Relaxed structures: La2Ag4ZnIn3

Shear strain was applied to La2Ag4ZnIn3 between [100] and [010]. The strain is the decrease of the right angle between them, in hundredths of a radian. Indices refer to the conventional cell of the ordered crystal (Amm2). Only the atoms relaxed in the strained cells.

La2Ag4ZnIn3 (Amm2), relaxed in r2SCAN:
{"group": "Amm2", "cell": {"a": 6.648, "b": 6.728, "c": 10.599}, "sites": [["Ag", "8f", 0.2321, 0.2218, 0.7456], ["In", "2a", 0, 0, 0.3694], ["In", "2b", 0.5, 0, 0.1475], ["In", "2b", 0.5, 0, 0.886], ["La", "2a", 0, 0, 0.0082], ["La", "2b", 0.5, 0, 0.497], ["Zn", "2a", 0, 0, 0.6095]]}

La2Ag4ZnIn3 (Amm2), relaxed in r2SCAN+SOC:
{"group": "Amm2", "cell": {"a": 6.653, "b": 6.726, "c": 10.582}, "sites": [["Ag", "8f", 0.232, 0.2224, 0.2544], ["In", "2a", 0, 0, 0.6302], ["In", "2b", 0.5, 0, 0.1146], ["In", "2b", 0.5, 0, 0.8529], ["La", "2a", 0, 0, 0.9923], ["La", "2b", 0.5, 0, 0.5024], ["Zn", "2a", 0, 0, 0.3899]]}

La2Ag4ZnIn3 (Amm2), relaxed in HSE06:
{"group": "Amm2", "cell": {"a": 6.689, "b": 6.794, "c": 10.575}, "sites": [["Ag", "8f", 0.234, 0.2216, 0.2538], ["In", "2a", 0, 0, 0.6327], ["In", "2b", 0.5, 0, 0.1125], ["In", "2b", 0.5, 0, 0.8516], ["La", "2a", 0, 0, 0.9929], ["La", "2b", 0.5, 0, 0.5041], ["Zn", "2a", 0, 0, 0.3909]]}

La2Ag4ZnIn3 (Amm2), relaxed in HSE12:
{"group": "Amm2", "cell": {"a": 6.686, "b": 6.797, "c": 10.563}, "sites": [["Ag", "8f", 0.2344, 0.2209, 0.7463], ["In", "2a", 0, 0, 0.3666], ["In", "2b", 0.5, 0, 0.1489], ["In", "2b", 0.5, 0, 0.8882], ["La", "2a", 0, 0, 0.0074], ["La", "2b", 0.5, 0, 0.4952], ["Zn", "2a", 0, 0, 0.6085]]}

La2Ag4ZnIn3 (Amm2), +2.25% shear strain between [100] and [010], relaxed in r2SCAN:
{"group": "C2", "cell": {"a": 6.728, "b": 10.599, "c": 6.649, "beta": 91.29}, "sites": [["Ag", "4c", 0.2216, 0.7426, 0.7677], ["Ag", "4c", 0.2218, 0.7486, 0.2319], ["In", "2a", 0, 0.3693, 0], ["In", "2b", 0, 0.1476, 0.5], ["In", "2b", 0, 0.886, 0.5], ["La", "2a", 0, 0.0084, 0], ["La", "2b", 0, 0.4968, 0.5], ["Zn", "2a", 0, 0.6095, 0]]}

La2Ag4ZnIn3 (Amm2), +2.25% shear strain between [100] and [010], relaxed in PBEsol:
{"group": "C2", "cell": {"a": 6.699, "b": 10.452, "c": 6.552, "beta": 91.29}, "sites": [["Ag", "4c", 0.2187, 0.7486, 0.2322], ["Ag", "4c", 0.2188, 0.7421, 0.7669], ["In", "2a", 0, 0.3656, 0], ["In", "2b", 0, 0.1515, 0.5], ["In", "2b", 0, 0.889, 0.5], ["La", "2a", 0, 0.0091, 0], ["La", "2b", 0, 0.4968, 0.5], ["Zn", "2a", 0, 0.6067, 0]]}

La2Ag4ZnIn3 (Amm2), +2.25% shear strain between [100] and [010], relaxed in HSE06:
{"group": "C2", "cell": {"a": 6.793, "b": 10.574, "c": 6.691, "beta": 91.29}, "sites": [["Ag", "4c", 0.2215, 0.7432, 0.7658], ["Ag", "4c", 0.2215, 0.7492, 0.2338], ["In", "2a", 0, 0.3673, 0], ["In", "2b", 0, 0.1485, 0.5], ["In", "2b", 0, 0.8875, 0.5], ["La", "2a", 0, 0.0073, 0], ["La", "2b", 0, 0.4957, 0.5], ["Zn", "2a", 0, 0.6091, 0]]}

La2Ag4ZnIn3 (Amm2), +2.25% shear strain between [100] and [010], relaxed in HSE12:
{"group": "C2", "cell": {"a": 6.796, "b": 10.562, "c": 6.688, "beta": 91.29}, "sites": [["Ag", "4c", 0.2207, 0.7434, 0.7655], ["Ag", "4c", 0.2207, 0.7492, 0.2341], ["In", "2a", 0, 0.3665, 0], ["In", "2b", 0, 0.149, 0.5], ["In", "2b", 0, 0.8883, 0.5], ["La", "2a", 0, 0.0076, 0], ["La", "2b", 0, 0.495, 0.5], ["Zn", "2a", 0, 0.6084, 0]]}

La2Ag4ZnIn3 (Amm2), +4.5% shear strain between [100] and [010], relaxed in r2SCAN:
{"group": "C2", "cell": {"a": 6.73, "b": 10.599, "c": 6.65, "beta": 92.58}, "sites": [["Ag", "4c", 0.2213, 0.7396, 0.7675], ["Ag", "4c", 0.2216, 0.7516, 0.2317], ["In", "2a", 0, 0.3691, 0], ["In", "2b", 0, 0.1477, 0.5], ["In", "2b", 0, 0.8861, 0.5], ["La", "2a", 0, 0.0088, 0], ["La", "2b", 0, 0.4964, 0.5], ["Zn", "2a", 0, 0.6094, 0]]}

La2Ag4ZnIn3 (Amm2), +4.5% shear strain between [100] and [010], relaxed in PBEsol:
{"group": "C2", "cell": {"a": 6.7, "b": 10.452, "c": 6.553, "beta": 92.58}, "sites": [["Ag", "4c", 0.2185, 0.7519, 0.2317], ["Ag", "4c", 0.2187, 0.7389, 0.7664], ["In", "2a", 0, 0.3655, 0], ["In", "2b", 0, 0.1515, 0.5], ["In", "2b", 0, 0.889, 0.5], ["La", "2a", 0, 0.0095, 0], ["La", "2b", 0, 0.4963, 0.5], ["Zn", "2a", 0, 0.6066, 0]]}

La2Ag4ZnIn3 (Amm2), +4.5% shear strain between [100] and [010], relaxed in HSE06:
{"group": "C2", "cell": {"a": 6.794, "b": 10.574, "c": 6.692, "beta": 92.58}, "sites": [["Ag", "4c", 0.2211, 0.7402, 0.7656], ["Ag", "4c", 0.2212, 0.7522, 0.2335], ["In", "2a", 0, 0.367, 0], ["In", "2b", 0, 0.1487, 0.5], ["In", "2b", 0, 0.8876, 0.5], ["La", "2a", 0, 0.0079, 0], ["La", "2b", 0, 0.4952, 0.5], ["Zn", "2a", 0, 0.6089, 0]]}

La2Ag4ZnIn3 (Amm2), +4.5% shear strain between [100] and [010], relaxed in HSE12:
{"group": "C2", "cell": {"a": 6.797, "b": 10.562, "c": 6.69, "beta": 92.58}, "sites": [["Ag", "4c", 0.2203, 0.7405, 0.7653], ["Ag", "4c", 0.2204, 0.7522, 0.2338], ["In", "2a", 0, 0.3662, 0], ["In", "2b", 0, 0.1492, 0.5], ["In", "2b", 0, 0.8885, 0.5], ["La", "2a", 0, 0.0081, 0], ["La", "2b", 0, 0.4945, 0.5], ["Zn", "2a", 0, 0.6082, 0]]}

La2Ag4ZnIn3 (Amm2), +6.75% shear strain between [100] and [010], relaxed in r2SCAN:
{"group": "C2", "cell": {"a": 6.732, "b": 10.599, "c": 6.652, "beta": 93.87}, "sites": [["Ag", "4c", 0.2209, 0.7366, 0.7672], ["Ag", "4c", 0.2212, 0.7547, 0.2313], ["In", "2a", 0, 0.3689, 0], ["In", "2b", 0, 0.1478, 0.5], ["In", "2b", 0, 0.8864, 0.5], ["La", "2a", 0, 0.0093, 0], ["La", "2b", 0, 0.4957, 0.5], ["Zn", "2a", 0, 0.6092, 0]]}

La2Ag4ZnIn3 (Amm2), +6.75% shear strain between [100] and [010], relaxed in PBEsol:
{"group": "C2", "cell": {"a": 6.702, "b": 10.452, "c": 6.555, "beta": 93.87}, "sites": [["Ag", "4c", 0.2181, 0.755, 0.2311], ["Ag", "4c", 0.2184, 0.7359, 0.7658], ["In", "2a", 0, 0.3655, 0], ["In", "2b", 0, 0.1514, 0.5], ["In", "2b", 0, 0.8892, 0.5], ["La", "2a", 0, 0.01, 0], ["La", "2b", 0, 0.4955, 0.5], ["Zn", "2a", 0, 0.6065, 0]]}

La2Ag4ZnIn3 (Amm2), +6.75% shear strain between [100] and [010], relaxed in r2SCAN+SOC:
{"group": "C2", "cell": {"a": 6.729, "b": 10.584, "c": 6.656, "beta": 93.87}, "sites": [["Ag", "4c", 0.2207, 0.7366, 0.7672], ["Ag", "4c", 0.2211, 0.7547, 0.2312], ["In", "2a", 0, 0.3688, 0], ["In", "2b", 0, 0.148, 0.5], ["In", "2b", 0, 0.8864, 0.5], ["La", "2a", 0, 0.0094, 0], ["La", "2b", 0, 0.4957, 0.5], ["Zn", "2a", 0, 0.6091, 0]]}

La2Ag4ZnIn3 (Amm2), +6.75% shear strain between [100] and [010], relaxed in HSE06:
{"group": "C2", "cell": {"a": 6.797, "b": 10.574, "c": 6.694, "beta": 93.87}, "sites": [["Ag", "4c", 0.2207, 0.7371, 0.7653], ["Ag", "4c", 0.2211, 0.7553, 0.2331], ["In", "2a", 0, 0.3668, 0], ["In", "2b", 0, 0.1487, 0.5], ["In", "2b", 0, 0.8877, 0.5], ["La", "2a", 0, 0.0084, 0], ["La", "2b", 0, 0.4947, 0.5], ["Zn", "2a", 0, 0.6088, 0]]}

La2Ag4ZnIn3 (Amm2), +6.75% shear strain between [100] and [010], relaxed in HSE12:
{"group": "C2", "cell": {"a": 6.799, "b": 10.562, "c": 6.692, "beta": 93.87}, "sites": [["Ag", "4c", 0.2201, 0.7375, 0.765], ["Ag", "4c", 0.2205, 0.7552, 0.2334], ["In", "2a", 0, 0.3662, 0], ["In", "2b", 0, 0.1491, 0.5], ["In", "2b", 0, 0.8883, 0.5], ["La", "2a", 0, 0.0086, 0], ["La", "2b", 0, 0.4941, 0.5], ["Zn", "2a", 0, 0.6082, 0]]}
